Ru3Co2Al5 (C2/m)

This crystal was derived from Rh3Co2Al5 (C2/m; itself made from RhAl by substitution) by replacing Rh by Ru.

Method
We optimised the atoms and lattice with plane-wave PBE in VASP, keeping the symmetry. For comparison we relaxed it with the machine-learned potential PET-OMat-S.

Computing times, on virtual CPUs of a shared server
Method | k-points | One run
PBE (VASP) | 8×8×6 | 2.9 min on 4 CPUs
PET-OMat-S | n/a | under 1 s on 1 CPU
One run is the wall time to compute the 10-atom cell from scratch, at fixed geometry with those k-points, plus any analysis of its bands, orbitals and charges, which differs between methods.

The density of states is a broadened average over interpolated bands, and can be 20% or more from the value at the Fermi level itself. The properties listed below are for a state with no moment on Co.

Structure
Monoclinic, C2/m (No. 12), with a = 12.560 Å, b = 4.163 Å, c = 5.115 Å, β = 106.1°
Al 4i (0.3002, 0, 0.198), 4i (0.0982, 0, 0.395), 2b (0, 1/2, 0)
Co 4i (0.0993, 0, 0.899)
Ru 4i (0.6997, 0, 0.294), 2d (0, 1/2, 1/2)

Properties
Formation energy (eV/atom): PBE gives −0.635, PET-OMat-S gives −0.628
Volume per atom (Å³): PBE gives 12.85, PET-OMat-S gives 12.86
Bulk modulus (GPa): PET-OMat-S gives 186
Density of states at E_F (states/eV per atom): PBE gives 0.62

It has no band gap in PBE, and the states at the Fermi level are mainly Co d and Ru d.

Stability
At 0 K, PET-OMat-S finds no imaginary vibration in a supercell of 80 atoms.